Relaxed structures: Ga2AlBN4

In Ga2AlBN4 at 8 GPa, every Ga atom was replaced by Sc, Y or In. Each began in the structure of Ga2AlBN4, and the atoms and the lattice relaxed at 8 GPa within its symmetry.

Sc2AlBN4 (P3m1), at 8 GPa, relaxed in PBEsol (Quantum ESPRESSO):
{"group": "P3m1", "cell": {"a": 3.162, "c": 9.969}, "sites": [["Al", "1b", "1/3", "2/3", 0.998], ["B", "1b", "1/3", "2/3", 0.5149], ["N", "1b", "1/3", "2/3", 0.1834], ["N", "1b", "1/3", "2/3", 0.66], ["N", "1c", "2/3", "1/3", 0.471], ["N", "1c", "2/3", "1/3", 0.9405], ["Sc", "1c", "2/3", "1/3", 0.2614], ["Sc", "1c", "2/3", "1/3", 0.7307]]}

Y2AlBN4 (P3m1), at 8 GPa, relaxed in PBEsol (Quantum ESPRESSO):
{"group": "P3m1", "cell": {"a": 3.302, "c": 10.499}, "sites": [["Al", "1b", "1/3", "2/3", 0.0008], ["B", "1b", "1/3", "2/3", 0.5151], ["N", "1b", "1/3", "2/3", 0.1749], ["N", "1b", "1/3", "2/3", 0.6509], ["N", "1c", "2/3", "1/3", 0.4753], ["N", "1c", "2/3", "1/3", 0.9484], ["Y", "1c", "2/3", "1/3", 0.262], ["Y", "1c", "2/3", "1/3", 0.7326]]}

In2AlBN4 (P3m1), at 8 GPa, relaxed in PBEsol (Quantum ESPRESSO):
{"group": "P3m1", "cell": {"a": 3.13, "c": 10.544}, "sites": [["Al", "1b", "1/3", "2/3", 0.0013], ["B", "1b", "1/3", "2/3", 0.5138], ["In", "1c", "2/3", "1/3", 0.2669], ["In", "1c", "2/3", "1/3", 0.7436], ["N", "1b", "1/3", "2/3", 0.1731], ["N", "1b", "1/3", "2/3", 0.6524], ["N", "1c", "2/3", "1/3", 0.4666], ["N", "1c", "2/3", "1/3", 0.9424]]}
